Relaxed structures: AgSn2As3

Films of AgSn2As3 with (010) faces were cut to different thicknesses. Each has the bulk's composition, and bare surfaces. Indices refer to the conventional cell of the ordered crystal (Cc). On the cubic axes of the simpler crystal in which Ag and Sn aren't told apart, (010) is of the type {110}. The in-plane lattice was held at the bulk's, and all atoms relaxed.

The (010) surface of AgSn2As3 (Cc), 6.4 Å film, relaxed in PBEsol:
12
Lattice="7.3845 -0.0153 0 -2.4091 6.9403 0 0 0 17.4065" pbc="T T F"
As 0.09 2.708 6.343
As 2.522 6.112 6.362
Ag 7.097 0.289 7.053
Sn 2.385 3.635 7.099
As -0.978 6.038 8.475
Sn -0.888 3.35 8.691
Sn 1.6 6.812 8.715
As 3.919 2.56 8.932
Sn 7.282 0.157 10.307
Ag 2.2 3.767 10.354
As 0.034 2.649 11.045
As 2.577 6.171 11.064

The (010) surface of AgSn2As3 (Cc), 12.8 Å film, relaxed in PBEsol:
24
Lattice="7.3845 -0.0153 0 -2.4091 6.9403 0 0 0 23.8192" pbc="T T F"
As 0.009 2.736 6.436
As 2.508 6.149 6.444
Ag 7.061 0.33 7.126
Sn 2.271 3.698 7.176
Sn -0.948 3.46 8.746
As -1.116 6.126 8.687
Sn 1.437 6.887 8.689
As 3.908 2.587 8.816
Ag 2.45 3.441 10.692
Sn 0.144 0.134 10.882
As 2.666 5.983 10.859
As 0.067 2.733 11.044
As 3.759 2.725 12.776
Sn 3.836 0.126 12.938
As -1.026 5.991 12.96
Ag 6.142 3.433 13.127
As 0.216 2.595 15.004
Sn 2.744 3.452 15.074
As 2.576 6.119 15.132
Sn -2.256 6.894 15.13
Sn 5.963 3.691 16.643
Ag 3.368 0.337 16.694
As 3.701 2.729 17.383
As -1.184 6.157 17.375

The (010) surface of AgSn2As3 (Cc), 19.2 Å film, relaxed in PBEsol:
36
Lattice="7.3845 -0.0153 0 -2.4091 6.9403 0 0 0 30.2318" pbc="T T F"
As 0.031 2.735 6.4
As 2.508 6.17 6.466
Ag 7.077 0.339 7.147
Sn 2.272 3.714 7.184
Sn -0.944 3.449 8.705
As -1.123 6.115 8.716
Sn 1.42 6.9 8.704
As 3.909 2.601 8.832
Ag 2.458 3.449 10.719
Sn 0.118 0.133 10.898
As 2.63 6 10.889
As 0.07 2.729 10.998
As 3.729 2.757 12.839
Sn 3.762 0.158 12.941
Ag 6.138 3.444 13.035
As -1.088 6.012 13.021
As 0.032 2.705 15.1
Sn 2.581 3.508 15.066
As 2.52 6.167 15.132
Sn 0.093 0.045 15.166
As 3.809 2.534 17.21
Ag 1.242 6.922 17.197
Sn -1.135 3.635 17.291
As -1.167 6.235 17.393
As 2.558 6.192 19.233
As 0.143 2.538 19.343
Sn 2.606 3.596 19.334
Ag 4.946 6.912 19.513
As -0.987 6.079 21.4
As 3.773 2.637 21.515
Sn -1.068 3.438 21.527
Sn 1.544 6.912 21.527
Sn 7.169 0.236 23.048
Ag 2.18 3.817 23.085
As 0.021 2.708 23.766
As 2.518 6.197 23.831
